Crystal record: InNi8CuSn2 (P3m1)

This crystal was modelled from PdNi8CuSn2 (P3m1; itself made from Ni3Sn by substitution) by replacing Pd by In.

How was it computed?
r2SCAN: meta-GGA DFT (our DFT code), gave the structure
HSE06: hybrid DFT (our DFT code), relaxed for itself
PBEsol: plane-wave DFT (our DFT code), relaxed for itself
MACE-MPA-0: machine-learned potential, relaxed for itself

Computing times, on virtual CPUs of a shared AMD EPYC server
Method | k-points | One run
r2SCAN (our DFT code) | 9×9×3 | 2.2 min on 1 CPU
r2SCAN (VASP) | 9×9×3 | not given
PBEsol (our DFT code) | 9×9×3 | 76 s on 1 CPU
mBEEF (VASP) | 9×9×3 | not given
r2SCAN+rVV10 (our DFT code) | 9×9×3 | 74 s on 1 CPU
HSE06 (our DFT code) | 9×9×3 | 93 s on 8 CPUs
HISS (our DFT code) | 9×9×3 | 1.8 min on 8 CPUs
MACE-MPA-0 | n/a | under 1 s on 1 CPU
One run is the wall time to compute the 12-atom cell from scratch, at fixed geometry with those k-points, plus any analysis of its bands, orbitals and charges, which differs between methods.

A machine-learned potential finds that this structure, once disturbed, distorts and gains at least 41 meV per atom. The properties listed below are for a state with no moment on Ni. HSE06 tends to make a metal's bands too wide and its moments too large, so a GGA is often nearer to measurement. The density of states is a broadened average over interpolated bands, and can be 20% or more from the value at the Fermi level itself.

Where are the atoms?
The crystal is trigonal (P3m1). Its primitive cell in POSCAR format:
InNi8CuSn2
1.0
4.1622 0 0
-2.0811 3.6046 0
0 0 10.1905
Ni Cu In Sn
8 1 1 2
Direct
0.3333 0.6667 0.8343
0 0 0.75
0 0 0.4993
0.3333 0.6667 0.5851
0.6667 0.3333 0.415
0.6667 0.3333 0.1667
0 0 0.2517
0.3333 0.6667 0.0839
0.6667 0.3333 0.914
0.3333 0.6667 0.3341
0 0 0.0042
0.6667 0.3333 0.6617

What does the calculation predict?
Property | Method and value
Formation energy (eV/atom) | r2SCAN gives −0.032, HSE06 gives −0.074, PBEsol gives −0.099, MACE-MPA-0 gives −0.069
Volume per atom (Å³) | r2SCAN gives 12.74, HSE06 gives 12.76, PBEsol gives 12.62, MACE-MPA-0 gives 13.15
Density of states within 0.4 eV of E_F (states/eV per atom) | r2SCAN gives 0.81, HSE06 gives 0.45, PBEsol gives 0.86

It has no band gap in r2SCAN, and the states at the Fermi level are mainly Ni d. It has none in HSE06 or HISS either.

What is known of its stability?
At 0 K, MACE-MPA-0 finds almost no stiffness against one strain.